Hexagonal YZrB4 from first principles

The starting structure is a calculated one, made by putting other elements into a structure from the Materials Project or the Crystallography Open Database and relaxing it with the learned potential PET-OMat.

The geometry is from r2SCAN (our DFT code, 500 eV cutoff) under symmetry constraints. Values from the hybrid HSE06 (our DFT code) follow a separate relaxation.

Computing times, on virtual CPUs of a shared AMD EPYC server
Method | k-points | One run
r2SCAN (our DFT code) | 14×14×5 | 25 s on 1 CPU
OFR2 (VASP) | 14×14×5 | not given
r2SCAN+rVV10 (our DFT code) | 14×14×5 | 12 s on 1 CPU
HSE06 (our DFT code) | 11×11×4 | 32 s on 2 CPUs
HSE12 (our DFT code) | 11×11×4 | 36 s on 2 CPUs
RPA@r2SCAN (VASP) | n/a | not given
One run is the wall time to compute the 6-atom cell from scratch, at fixed geometry with those k-points, plus any analysis of its bands, orbitals and charges, which differs between methods. The RPA's time for a cell covers about twenty starts of its program, on the primitive cell and several k-meshes, which count as one run.

The plasma energy is the unscreened one, from the bands' slopes on the Fermi surface, which was sampled on a fine grid of its own, and not on the k-mesh. It is not the plasmon's energy, which is shifted by transitions between bands. Among metals that have been measured, Drude fits to optical data mostly come within 10% of such values for simple and noble metals. They are up to about 40% lower for transition metals and their compounds, and lower still for strongly correlated ones. The mean over directions is a root mean square. The resistivity is only the part that phonons cause in a perfect, ordered crystal, by the Boltzmann equation with harmonic phonons and no thermal expansion. ABINIT's is scaled to our DFT code's PBEsol plasma energy. In tests, half of 74 compounds measured 1.1 to 2 times r2SCAN's value, or 1.2 to 2.1 times PBEsol's, in part from their defects. A quarter measured more, carbides often several times as much, and a few about a third less than was computed. The mean over directions is the inverse of the mean conductivity, and is near a polycrystal's value. HSE06 tends to make a metal's bands too wide and its moments too large, so a GGA is often nearer to measurement.

Property | r2SCAN | HSE06
Formation energy (eV/atom) | −0.863 | −0.873
Volume per atom (Å³) | 11.14 | 11.01
Resistivity from phonons at 300 K (mean over directions), in μΩ cm | 9.17 | n/a
Drude plasma energy (mean over directions), in eV | 5.26 | n/a

It has no band gap in r2SCAN, and the states at the Fermi level are mainly Y d, Zr d and B p. It has none in HSE06 or HSE12 either.

At 0 K, r2SCAN finds no imaginary vibration in a supercell of 300 atoms. The RPA's numerical error is about 5 meV per atom in a crystal with a clear gap and 15 in one without, or at times three times that, so it doesn't resolve smaller differences. In RPA@r2SCAN (VASP), at the r2SCAN geometry, this crystal's formation energy from the elements is −0.862 eV/atom.

data_YZrB4
_symmetry_space_group_name_H-M 'P6/mmm'
_symmetry_Int_Tables_number 191
_cell_length_a 3.219
_cell_length_b 3.219
_cell_length_c 7.449
_cell_angle_alpha 90
_cell_angle_beta 90
_cell_angle_gamma 120
loop_
_atom_site_label
_atom_site_fract_x
_atom_site_fract_y
_atom_site_fract_z
B1 0.3333 0.6667 0.2648
Y1 0 0 0
Zr1 0 0 0.5